Relaxed structures: ZnSn2

In ZnSn2, one Zn atom in 8 was replaced by Mg or Ga. All runs used one cell of 24 atoms, in which the atoms and the lattice relaxed.

ZnSn2 (I4/mcm), relaxed in r2SCAN (VASP):
{"group": "I4/mcm", "cell": {"a": 7.379, "c": 5.105}, "sites": [["Sn", "8h", 0.1562, 0.3438, 0], ["Zn", "4a", 0, 0, 0.25]]}

ZnSn2 (I4/mcm), relaxed in PBEsol (VASP):
{"group": "I4/mcm", "cell": {"a": 7.28, "c": 5.108}, "sites": [["Sn", "8h", 0.1558, 0.3442, 0], ["Zn", "4a", 0, 0, 0.25]]}

ZnSn2 (I4/mcm), relaxed in optPBE-vdW (VASP):
{"group": "I4/mcm", "cell": {"a": 7.512, "c": 5.222}, "sites": [["Sn", "8h", 0.1568, 0.3432, 0], ["Zn", "4a", 0, 0, 0.25]]}

Mg substituting for Zn in ZnSn2 (I4/mcm), 1 in 8, relaxed in r2SCAN (VASP):
{"group": "I422", "cell": {"a": 10.064, "c": 11.061}, "sites": [["Mg", "2a", 0, 0, 0], ["Sn", "16k", 0.0818, 0.2532, 0.8609], ["Sn", "16k", 0.1049, 0.2502, 0.3858], ["Zn", "2b", 0, 0, 0.5], ["Zn", "4c", 0, 0.5, 0], ["Zn", "4d", 0, 0.5, 0.25], ["Zn", "4e", 0, 0, 0.2631]]}

Mg substituting for Zn in ZnSn2 (I4/mcm), 1 in 8, relaxed in PBEsol (VASP):
{"group": "I422", "cell": {"a": 9.967, "c": 10.983}, "sites": [["Mg", "2a", 0, 0, 0], ["Sn", "16k", 0.0864, 0.2537, 0.8661], ["Sn", "16k", 0.1003, 0.2504, 0.3813], ["Zn", "2b", 0, 0, 0.5], ["Zn", "4c", 0, 0.5, 0], ["Zn", "4d", 0, 0.5, 0.25], ["Zn", "4e", 0, 0, 0.2605]]}

Mg substituting for Zn in ZnSn2 (I4/mcm), 1 in 8, relaxed in optPBE-vdW (VASP) (doubtful: it relaxed to a cell whose proportions differ from the given one's by over 8%):
{"group": "I422", "cell": {"a": 10.556, "c": 10.657}, "sites": [["Mg", "2a", 0, 0, 0], ["Sn", "16k", 0.0891, 0.2525, 0.8692], ["Sn", "16k", 0.0977, 0.251, 0.3792], ["Zn", "2b", 0, 0, 0.5], ["Zn", "4c", 0, 0.5, 0], ["Zn", "4d", 0, 0.5, 0.25], ["Zn", "4e", 0, 0, 0.2583]]}

Ga substituting for Zn in ZnSn2 (I4/mcm), 1 in 8, relaxed in r2SCAN (VASP):
{"group": "I422", "cell": {"a": 10.548, "c": 10.083}, "sites": [["Ga", "2a", 0, 0, 0], ["Sn", "16k", 0.0917, 0.2476, 0.3724], ["Sn", "16k", 0.0982, 0.2585, 0.8772], ["Zn", "2b", 0, 0, 0.5], ["Zn", "4c", 0, 0.5, 0], ["Zn", "4d", 0, 0.5, 0.25], ["Zn", "4e", 0, 0, 0.2491]]}

Ga substituting for Zn in ZnSn2 (I4/mcm), 1 in 8, relaxed in PBEsol (VASP):
{"group": "I422", "cell": {"a": 10.394, "c": 10.111}, "sites": [["Ga", "2a", 0, 0, 0], ["Sn", "16k", 0.0931, 0.2489, 0.3733], ["Sn", "16k", 0.0968, 0.2558, 0.8761], ["Zn", "2b", 0, 0, 0.5], ["Zn", "4c", 0, 0.5, 0], ["Zn", "4d", 0, 0.5, 0.25], ["Zn", "4e", 0, 0, 0.2507]]}

Ga substituting for Zn in ZnSn2 (I4/mcm), 1 in 8, relaxed in optPBE-vdW (VASP):
{"group": "I422", "cell": {"a": 10.705, "c": 10.369}, "sites": [["Ga", "2a", 0, 0, 0], ["Sn", "16k", 0.0926, 0.2484, 0.3736], ["Sn", "16k", 0.0952, 0.2563, 0.8757], ["Zn", "2b", 0, 0, 0.5], ["Zn", "4c", 0, 0.5, 0], ["Zn", "4d", 0, 0.5, 0.25], ["Zn", "4e", 0, 0, 0.2508]]}
